Orthorhombic Zr3Ag3Zn2 from first principles

This crystal was built from Zr3Ag3Hg2 (Pmm2; itself made from Ag3Sn by substitution) by replacing Hg by Zn.

Method
Structure relaxed by PBEsol in a DFT program. Relaxed separately: the machine-learned potential PET-OMat-S.

Computing times, on virtual CPUs of a shared Intel Xeon (Granite Rapids) server
Method | k-points | One run
PBEsol | 7×6×7 | 3.4 min on 1 CPU
PET-OMat-S | n/a | under 1 s on 1 CPU
One run is the wall time to compute the 8-atom cell from scratch, at fixed geometry with those k-points, plus any analysis of its bands, orbitals and charges, which differs between methods.

A machine-learned potential finds that this structure, once disturbed, distorts and gains at least 75 meV per atom. The density of states is a broadened average over interpolated bands, and can be 20% or more from the value at the Fermi level itself.

Structure
data_Zr3Ag3Zn2
_symmetry_space_group_name_H-M 'Pmm2'
_symmetry_Int_Tables_number 25
_cell_length_a 4.826
_cell_length_b 5.692
_cell_length_c 5.239
_cell_angle_alpha 90
_cell_angle_beta 90
_cell_angle_gamma 90
loop_
_atom_site_label
_atom_site_fract_x
_atom_site_fract_y
_atom_site_fract_z
Zr1 0.5 0 0.6424
Zr2 0.5 0.2477 0.1589
Ag1 0 0.5 0.3655
Ag2 0 0.2552 0.8401
Zn1 0 0 0.33
Zn2 0.5 0.5 0.664

Properties
Method | Formation energy (eV/atom) | Volume per atom (Å³) | Density of states at E_F (states/eV per atom)
PBEsol | −0.027 | 17.99 | 0.56
PET-OMat-S | −0.001 | 19.05 | n/a

It has no band gap in PBEsol, and the states at the Fermi level are mainly Zr d.

Stability
At 0 K, PET-OMat-S finds it unstable, with imaginary vibration at the zone centre (down to 52i cm⁻¹).